Mg2RhSi (P63/mmc)

This crystal was modelled from Mg2RhSn (P63/mmc) by replacing Sn by Si.

How was it computed?
r2SCAN: meta-GGA DFT (our DFT code), gave the structure
HSE06: hybrid DFT (our DFT code), relaxed for itself
PBEsol: plane-wave DFT (our DFT code), relaxed for itself

Computing times, on virtual CPUs of a shared Intel Xeon server
Method | k-points | One run
r2SCAN (our DFT code) | 9×9×4 | 51 s on 1 CPU
r2SCAN (VASP) | 9×9×4 | not given
PBEsol (our DFT code) | 9×9×4 | 28 s on 1 CPU
r2SCAN+SOC (our DFT code) | 9×9×4 | 2.4 min on 1 CPU
TM (VASP) | 9×9×4 | not given
HSE06 (our DFT code) | 7×7×3 | 2.2 min on 2 CPUs
HSE12+SOC (our DFT code) | 7×7×3 | 4 min on 16 CPUs
One run is the wall time to compute the 8-atom cell from scratch, at fixed geometry with those k-points, plus any analysis of its bands, orbitals and charges, which differs between methods.

The resistivity is only the part that phonons cause in a perfect, ordered crystal, by the Boltzmann equation with harmonic phonons and no thermal expansion. In tests, half of 74 compounds measured 1.1 to 2 times r2SCAN's value, or 1.2 to 2.1 times PBEsol's, in part from their defects. A quarter measured more, carbides often several times as much, and a few about a third less than was computed. The mean over directions is the inverse of the mean conductivity, and is near a polycrystal's value. HSE06 tends to make a metal's bands too wide and its moments too large, so a GGA is often nearer to measurement. The density of states is a broadened average over interpolated bands, and can be 20% or more from the value at the Fermi level itself.

What does the calculation predict?
Property | r2SCAN | HSE06 | PBEsol
Formation energy (eV/atom) | −0.580 | −0.668 | −0.564
Volume per atom (Å³) | 16.67 | 16.53 | 16.49
Resistivity from phonons at 300 K (mean over directions), in μΩ cm | n/a | n/a | 9.35
Bulk modulus (GPa) | n/a | n/a | 101
Density of states at E_F (states/eV per atom) | 0.20 | 0.17 | 0.22
Shear modulus (GPa) | n/a | n/a | 64

It has no band gap in r2SCAN. It has none in HSE06 or HSE12+SOC either.

What is known of its stability?
At 0 K, PBEsol finds no imaginary vibration in a supercell of 144 atoms.

Where are the atoms?
Hexagonal, P63/mmc (No. 194), with a = 4.166 Å, c = 8.870 Å
Mg 4f (2/3, 1/3, 0.086)
Rh 2c (1/3, 2/3, 1/4)
Si 2b (0, 0, 1/4)